Computed properties of HfCrSb2 (P-3m1)

HfCrSb2 was modelled from TiCrSb2 (P-3m1; itself made from CrAs by substitution) by replacing Ti by Hf.

How was it computed?
Structure relaxed by PBEsol in the program VASP. Also run on that structure: r2SCAN (GPAW). Relaxed separately: the machine-learned potential SevenNet-l3i5.

Computing times, on virtual CPUs of a shared server
Method | k-points | One run
PBEsol (VASP) | 10×10×6 | not given
r2SCAN (GPAW) | 10×10×6 | 4.6 min on 8 CPUs
SevenNet-l3i5 | n/a | under 1 s on 1 CPU
One run is the wall time to compute the 4-atom cell from scratch, at fixed geometry with those k-points, plus any analysis of its bands, orbitals and charges, which differs between methods.

The density of states is a broadened average over interpolated bands, and can be 20% or more from the value at the Fermi level itself. The Fermi velocity is from interpolated bands, which at times puts it 10 to 20% too low. Bulk HfCrSb2 was computed with parallel spins. At its relaxed geometry under PBEsol, the lower of two antiparallel starts ends about 20 meV per magnetic atom lower, so the moment, gap and stability given are not the ground state's.

Where are the atoms?
The crystal is trigonal (P-3m1). Its primitive cell in extended XYZ format, in Å:
4
Lattice="4.0188 0 0 -2.0094 3.4804 0 0 0 6.195" pbc="T T T"
Hf 0 0 0
Cr 0 0 3.097
Sb 0 2.32 1.734
Sb 2.009 1.16 4.461

What does the calculation predict?
Property | PBEsol | SevenNet-l3i5 | r2SCAN
Formation energy (eV/atom) | −0.194 | −0.220 | n/a
Spin moment per atom (μB) | 0.68 | n/a | 0.77
Volume per atom (Å³) | 21.66 | 22.26 | n/a
Bulk modulus (GPa) | n/a | 63 | n/a
Density of states at E_F (states/eV per atom) | 0.63 | n/a | 0.57
Mean Fermi velocity (10⁵ m/s) | 3.4 | n/a | 4.1

It has no band gap in PBEsol, and the states at the Fermi level are mainly Cr d and Hf d.

What is known of its stability?
At 0 K, SevenNet-l3i5 finds it unstable, with imaginary vibration in a supercell of 32 atoms (down to 27i cm⁻¹).